Fe3Co5 (Pmmm)

This crystal was modelled from Rh3Co5 (Pmm2; itself made from Co by substitution) by replacing Rh by Ir, then replacing Ir by Fe.

How was it computed?
The geometry is from PBEsol (VASP, 500 eV cutoff) under symmetry constraints. Single-point runs followed with r2SCAN (VASP). Values from the machine-learned potential MACE-MPA-0 follow a separate relaxation.

Computing times, on virtual CPUs of a shared Intel Xeon server
Method | k-points | One run
PBEsol (VASP) | 15×5×9 | 2.9 min on 6 CPUs
r2SCAN (VASP) | 15×5×9 | 8 min on 8 CPUs
MACE-MPA-0 | n/a | under 1 s on 1 CPU
One run is the wall time to compute the 8-atom cell from scratch, at fixed geometry with those k-points, plus any analysis of its bands, orbitals and charges, which differs between methods.

The density of states is a broadened average over interpolated bands, and can be 20% or more from the value at the Fermi level itself. The spins were started parallel, and another order may lie lower.

What does the calculation predict?
Property | PBEsol | MACE-MPA-0 | r2SCAN
Formation energy (eV/atom) | 0.011 | −0.018 | n/a
Spin moment per atom (μB) | 2.07 | n/a | 2.22
Volume per atom (Å³) | 10.84 | 11.55 | n/a
Bulk modulus (GPa) | n/a | 204 | n/a
Density of states at E_F (states/eV per atom) | 1.00 | n/a | 0.65

It has no band gap in PBEsol, and the states at the Fermi level are mainly Co d and Fe d.

What is known of its stability?
At 0 K, MACE-MPA-0 finds no imaginary vibration in a supercell of 64 atoms.

Where are the atoms?
The crystal is orthorhombic (Pmmm). Its primitive cell in JSON:
{"lattice_angstrom": [[2.7866, 0.0, 0.0], [0.0, 7.8876, 0.0], [0.0, 0.0, 3.9446]], "species": ["Co", "Co", "Co", "Co", "Co", "Fe", "Fe", "Fe"], "fractional": [[0.5, 0.0, 0.75], [0.0, 0.2527, 0.75], [0.0, 0.7473, 0.75], [0.0, 0.0, 0.2499], [0.0, 0.5, 0.25], [0.5, 0.5, 0.75], [0.5, 0.2462, 0.25], [0.5, 0.7538, 0.25]]}